Crystal record: LiLuRhSb (F-43m)

This crystal was derived from LiScRhSb (F-43m) by replacing Sc by Lu.

The geometry is from r2SCAN (our DFT code, 500 eV cutoff) under symmetry constraints. Values from the hybrid HSE06 (our DFT code), PBEsol (our DFT code) and the machine-learned potential SevenNet-0 follow a separate relaxation.

Computing times, on virtual CPUs of a shared AMD EPYC server
Method | k-points | One run
r2SCAN (our DFT code) | 9×9×9 | 43 s on 1 CPU
r2SCAN (GPAW) | 9×9×9 | not given
PBEsol (our DFT code) | 9×9×9 | 28 s on 1 CPU
r2SCAN+rVV10 (VASP) | 9×9×9 | not given
r2SCAN+SOC (VASP) | 9×9×9 | not given
HSE06 (our DFT code) | 9×9×9 | 1.9 min on 6 CPUs
HISS (our DFT code) | 9×9×9 | 1.9 min on 6 CPUs
HSE06 (VASP) | 8×8×8 | not given
SevenNet-0 | n/a | under 1 s on 1 CPU
PBEsol+DMFT (w2dynamics) | 16×16×16 | not given
One run is the wall time to compute the 4-atom cell from scratch, at fixed geometry with those k-points, plus any analysis of its bands, orbitals and charges, which differs between methods. HSE06 (VASP) takes its exact exchange from every second k-point along each axis. DMFT's k-points and times are for primitive cells, which can have fewer atoms, and one run covers its bands and all the iterations of its loop.

Spin-orbit coupling is left out of the properties listed below, though the crystal holds Sb.

Property | Method and value
Band gap (eV) | r2SCAN gives 0.77, HSE06 gives 0.91, PBEsol gives 0.70
Formation energy (eV/atom) | r2SCAN gives −0.906, HSE06 gives −1.019, PBEsol gives −0.843, SevenNet-0 gives −0.793
Volume per atom (Å³) | r2SCAN gives 17.41, HSE06 gives 17.37, PBEsol gives 17.03, SevenNet-0 gives 17.83
Bulk modulus (GPa) | r2SCAN gives 110, PBEsol gives 113, SevenNet-0 gives 114
Harmonic-mean electron mass (m_e) | r2SCAN gives 0.325, HSE06 gives 0.289, PBEsol gives 0.355
Harmonic-mean hole mass (m_e) | r2SCAN gives 0.23, HSE06 gives 0.21, PBEsol gives 0.28

In r2SCAN the gap is indirect. All-electron LDA in the program FLEUR disagrees on the harmonic-mean electron mass, giving 3.670 m_e. Local-orbital BLYP in the program SIESTA disagrees on the band gap, giving 0.03 eV. Dynamical mean-field theory (PBEsol+DMFT in w2dynamics; U = 4.5 eV and J = 0.67 eV on Rh d; a static U of 2 eV on Sb p; no 4f states) describes the paramagnet at 600 K. Such results depend on U and J, and a gap is typically 0.6 eV off. The paramagnet is an insulator, whose states are 31% Rh d just below the gap and 31% just above. It has a gap of about 0.6 eV and no large unscreened d moment.

At 0 K, PBEsol finds no imaginary vibration at the zone centre.

data_LiLuRhSb
_symmetry_space_group_name_H-M 'F-43m'
_symmetry_Int_Tables_number 216
_cell_length_a 6.531
_cell_length_b 6.531
_cell_length_c 6.531
_cell_angle_alpha 90
_cell_angle_beta 90
_cell_angle_gamma 90
loop_
_atom_site_label
_atom_site_fract_x
_atom_site_fract_y
_atom_site_fract_z
Li1 0 0 0
Lu1 0.25 0.25 0.25
Rh1 0 0 0.5
Sb1 0.25 0.25 0.75